Hexagonal MgCuAs from first principles

MgCuAs was modelled from BaCuAs (P63/mmc) by replacing Ba by Mg.

The geometry is from PBEsol (VASP, 520 eV cutoff) under symmetry constraints. Values from the machine-learned potential PET-OMAD-S and r2SCAN (VASP) follow a separate relaxation.

Computing times, on virtual CPUs of a shared Intel Xeon server
Method | k-points | One run
PBEsol (VASP) | 11×11×4 | 51 s on 1 CPU
r2SCAN (VASP) | 11×11×4 | 4.8 min on 1 CPU
HSE06 (VASP) | 10×10×4 | 6.1 min on 16 CPUs
HSE12s (VASP) | 10×10×4 | 7.6 min on 16 CPUs
PET-OMAD-S | n/a | under 1 s on 1 CPU
One run is the wall time to compute the 6-atom cell from scratch, at fixed geometry with those k-points, plus any analysis of its bands, orbitals and charges, which differs between methods. HSE06 (VASP) takes its exact exchange from every second k-point along each axis. HSE12s (VASP) takes its exact exchange from every second k-point along each axis.

The cell's proportions changed by 22% as it relaxed. The density of states is a broadened average over interpolated bands, and can be 20% or more from the value at the Fermi level itself.

Formation energy (eV/atom): PBEsol gives −0.303, PET-OMAD-S gives −0.310, r2SCAN gives −0.365
Volume per atom (Å³): PBEsol gives 16.80, PET-OMAD-S gives 16.86, r2SCAN gives 16.93
Bulk modulus (GPa): PBEsol gives 78, PET-OMAD-S gives 77
Density of states at E_F (states/eV per atom): PBEsol gives 0.09, r2SCAN gives 0.05
Shear modulus (GPa): PBEsol gives 23, PET-OMAD-S gives 39
Debye temperature from elasticity (K): PBEsol gives 269, PET-OMAD-S gives 351
Highest phonon at Γ (cm⁻¹): PBEsol gives 275, PET-OMAD-S gives 266

It has no band gap in PBEsol.

At 0 K, PBEsol finds it unstable, with imaginary vibration at the zone centre (down to 87i cm⁻¹).

The crystal is hexagonal (P63/mmc). Its primitive cell in extended XYZ format, in Å:
6
Lattice="4.058 0 0 -2.029 3.5143 0 0 0 7.0685" pbc="T T T"
Cu 0 2.343 1.767
Cu 2.029 1.171 5.301
As 0 2.343 5.301
As 2.029 1.171 1.767
Mg 0 0 0
Mg 0 0 3.534